Relaxed structures: MgZn5O6

The amount of N in MgZn5O6 was varied, by putting it in place of one O atom (site 3 of 6) in cells of 36 and 12 atoms. In each cell the atoms and the lattice relaxed.

N substituting for O (site 3 of 6) in MgZn5O6 (P3m1), 5.56% N, spin-polarized, relaxed in PBEsol (VASP):
{"group": "P31m", "cell": {"a": 5.62, "c": 15.694}, "sites": [["Mg", "3c", 0, 0.341, 0.6672], ["N", "1a", 0, 0, 0.6253], ["O", "1a", 0, 0, 0.2926], ["O", "1a", 0, 0, 0.9587], ["O", "2b", "1/3", "2/3", 0.2926], ["O", "2b", "1/3", "2/3", 0.6266], ["O", "2b", "1/3", "2/3", 0.9613], ["O", "3c", 0, 0.333, 0.1264], ["O", "3c", 0, 0.3335, 0.4586], ["O", "3c", 0, 0.3365, 0.7937], ["Zn", "1a", 0, 0, 0.1666], ["Zn", "1a", 0, 0, 0.5045], ["Zn", "1a", 0, 0, 0.8314], ["Zn", "2b", "1/3", "2/3", 0.1664], ["Zn", "2b", "1/3", "2/3", 0.5005], ["Zn", "2b", "1/3", "2/3", 0.8354], ["Zn", "3c", 0, 0.3317, 0.0002], ["Zn", "3c", 0, 0.3331, 0.333]]}

N substituting for O (site 3 of 6) in MgZn5O6 (P3m1), 16.7% N, spin-polarized, relaxed in PBEsol (VASP):
12
Lattice="1.6151 -2.7975 0 1.6151 2.7975 0 0 0 15.9782" pbc="T T T"
Zn 1.615 -0.932 0.036
O 1.615 -0.932 2.008
Zn 1.615 0.932 2.664
O 1.615 0.932 4.629
Zn 1.615 -0.932 5.3
O 1.615 -0.932 7.249
Zn 1.615 0.932 7.996
N 1.615 0.932 9.918
Mg 1.615 -0.932 10.756
O 1.615 -0.932 12.731
Zn 1.615 0.932 13.393
O 1.615 0.932 15.364
